Relaxed structures: BaPbBO3Br

Biaxial strain was applied to BaPbBO3Br in the (0001) plane. Positive strain is tensile. The atoms and the rest of the lattice relaxed, so that the only stress is the imposed one.

BaPbBO3Br (P3), relaxed in PBEsol (our DFT code):
{"group": "P3", "cell": {"a": 5.097, "c": 6.951}, "sites": [["B", "1a", 0, 0, 0.9925], ["Ba", "1b", "1/3", "2/3", 0.2269], ["Br", "1a", 0, 0, 0.4832], ["O", "3d", 0.284, 0.2556, 0.9981], ["Pb", "1c", "2/3", "1/3", 0.8031]]}

BaPbBO3Br (P3), relaxed in r2SCAN-L (VASP):
{"group": "P3", "cell": {"a": 5.115, "c": 7.067}, "sites": [["B", "1a", 0, 0, 0.993], ["Ba", "1b", "1/3", "2/3", 0.2252], ["Br", "1a", 0, 0, 0.4808], ["O", "3d", 0.285, 0.2526, 0.9988], ["Pb", "1c", "2/3", "1/3", 0.8046]]}

BaPbBO3Br (P3), -2.4% biaxial strain in the (0001) plane, relaxed in r2SCAN (our DFT code):
{"group": "P3", "cell": {"a": 4.994, "c": 7.353}, "sites": [["B", "1a", 0, 0, 0.9932], ["Ba", "1b", "1/3", "2/3", 0.227], ["Br", "1a", 0, 0, 0.4759], ["O", "3d", 0.2872, 0.2603, 0.998], ["Pb", "1c", "2/3", "1/3", 0.8098]]}

BaPbBO3Br (P3), -2.4% biaxial strain in the (0001) plane, relaxed in PBEsol (our DFT code):
{"group": "P3", "cell": {"a": 4.975, "c": 7.137}, "sites": [["B", "1a", 0, 0, 0.9923], ["Ba", "1b", "1/3", "2/3", 0.2309], ["Br", "1a", 0, 0, 0.4818], ["O", "3d", 0.2864, 0.2657, 0.9972], ["Pb", "1c", "2/3", "1/3", 0.8036]]}

BaPbBO3Br (P3), -2.4% biaxial strain in the (0001) plane, relaxed in r2SCAN-L (VASP):
{"group": "P3", "cell": {"a": 4.992, "c": 7.271}, "sites": [["B", "1a", 0, 0, 0.9928], ["Ba", "1b", "1/3", "2/3", 0.2291], ["Br", "1a", 0, 0, 0.4784], ["O", "3d", 0.2871, 0.2632, 0.9979], ["Pb", "1c", "2/3", "1/3", 0.8061]]}

BaPbBO3Br (P3), -1.2% biaxial strain in the (0001) plane, relaxed in r2SCAN (our DFT code):
{"group": "P3", "cell": {"a": 5.055, "c": 7.249}, "sites": [["B", "1a", 0, 0, 0.9933], ["Ba", "1b", "1/3", "2/3", 0.2252], ["Br", "1a", 0, 0, 0.477], ["O", "3d", 0.2862, 0.2549, 0.9985], ["Pb", "1c", "2/3", "1/3", 0.8091]]}

BaPbBO3Br (P3), -1.2% biaxial strain in the (0001) plane, relaxed in PBEsol (our DFT code):
{"group": "P3", "cell": {"a": 5.036, "c": 7.041}, "sites": [["B", "1a", 0, 0, 0.9924], ["Ba", "1b", "1/3", "2/3", 0.2291], ["Br", "1a", 0, 0, 0.4824], ["O", "3d", 0.2852, 0.2606, 0.9976], ["Pb", "1c", "2/3", "1/3", 0.8032]]}

BaPbBO3Br (P3), -1.2% biaxial strain in the (0001) plane, relaxed in r2SCAN-L (VASP):
{"group": "P3", "cell": {"a": 5.054, "c": 7.176}, "sites": [["B", "1a", 0, 0, 0.9929], ["Ba", "1b", "1/3", "2/3", 0.2271], ["Br", "1a", 0, 0, 0.4793], ["O", "3d", 0.2861, 0.2577, 0.9984], ["Pb", "1c", "2/3", "1/3", 0.8055]]}

BaPbBO3Br (P3), +1.2% biaxial strain in the (0001) plane, relaxed in r2SCAN (our DFT code):
{"group": "P3", "cell": {"a": 5.178, "c": 7.065}, "sites": [["B", "1a", 0, 0, 0.9938], ["Ba", "1b", "1/3", "2/3", 0.2199], ["Br", "1a", 0, 0, 0.4793], ["O", "3d", 0.2841, 0.244, 0.9995], ["Pb", "1c", "2/3", "1/3", 0.8084]]}

BaPbBO3Br (P3), +1.2% biaxial strain in the (0001) plane, relaxed in PBEsol (our DFT code):
{"group": "P3", "cell": {"a": 5.159, "c": 6.874}, "sites": [["B", "1a", 0, 0, 0.9928], ["Ba", "1b", "1/3", "2/3", 0.2241], ["Br", "1a", 0, 0, 0.4838], ["O", "3d", 0.2827, 0.2508, 0.9986], ["Pb", "1c", "2/3", "1/3", 0.8034]]}

BaPbBO3Br (P3), +1.2% biaxial strain in the (0001) plane, relaxed in r2SCAN-L (VASP):
{"group": "P3", "cell": {"a": 5.176, "c": 6.979}, "sites": [["B", "1a", 0, 0, 0.9933], ["Ba", "1b", "1/3", "2/3", 0.2222], ["Br", "1a", 0, 0, 0.4818], ["O", "3d", 0.2842, 0.2469, 0.9995], ["Pb", "1c", "2/3", "1/3", 0.8042]]}

BaPbBO3Br (P3), +2.4% biaxial strain in the (0001) plane, relaxed in r2SCAN (our DFT code):
{"group": "P3", "cell": {"a": 5.239, "c": 6.987}, "sites": [["B", "1a", 0, 0, 0.994], ["Ba", "1b", "1/3", "2/3", 0.2166], ["Br", "1a", 0, 0, 0.4805], ["O", "3d", 0.283, 0.2388, 0.0001], ["Pb", "1c", "2/3", "1/3", 0.8086]]}

BaPbBO3Br (P3), +2.4% biaxial strain in the (0001) plane, relaxed in PBEsol (our DFT code):
{"group": "P3", "cell": {"a": 5.22, "c": 6.806}, "sites": [["B", "1a", 0, 0, 0.9931], ["Ba", "1b", "1/3", "2/3", 0.2209], ["Br", "1a", 0, 0, 0.4845], ["O", "3d", 0.2814, 0.2462, 0.9992], ["Pb", "1c", "2/3", "1/3", 0.8041]]}

BaPbBO3Br (P3), +2.4% biaxial strain in the (0001) plane, relaxed in r2SCAN-L (VASP):
{"group": "P3", "cell": {"a": 5.238, "c": 6.904}, "sites": [["B", "1a", 0, 0, 0.9936], ["Ba", "1b", "1/3", "2/3", 0.2191], ["Br", "1a", 0, 0, 0.4827], ["O", "3d", 0.2828, 0.2422, 0], ["Pb", "1c", "2/3", "1/3", 0.8046]]}

BaPbBO3Br (P3), +2.4% biaxial strain in the (0001) plane, other dimensions held, relaxed in r2SCAN (our DFT code):
{"group": "P3", "cell": {"a": 5.239, "c": 7.152}, "sites": [["B", "1a", 0, 0, 0.995], ["Ba", "1b", "1/3", "2/3", 0.2147], ["Br", "1a", 0, 0, 0.4744], ["O", "3d", 0.2824, 0.2399, 0.0006], ["Pb", "1c", "2/3", "1/3", 0.8142]]}

BaPbBO3Br (P3), +2.4% biaxial strain in the (0001) plane, other dimensions held, relaxed in PBEsol (our DFT code):
{"group": "P3", "cell": {"a": 5.22, "c": 6.952}, "sites": [["B", "1a", 0, 0, 0.9939], ["Ba", "1b", "1/3", "2/3", 0.2189], ["Br", "1a", 0, 0, 0.4794], ["O", "3d", 0.2808, 0.2471, 0.9996], ["Pb", "1c", "2/3", "1/3", 0.8091]]}

BaPbBO3Br (P3), +2.4% biaxial strain in the (0001) plane, other dimensions held, relaxed in r2SCAN-L (VASP):
{"group": "P3", "cell": {"a": 5.238, "c": 7.069}, "sites": [["B", "1a", 0, 0, 0.9944], ["Ba", "1b", "1/3", "2/3", 0.2172], ["Br", "1a", 0, 0, 0.4772], ["O", "3d", 0.2821, 0.2435, 0.0003], ["Pb", "1c", "2/3", "1/3", 0.8103]]}
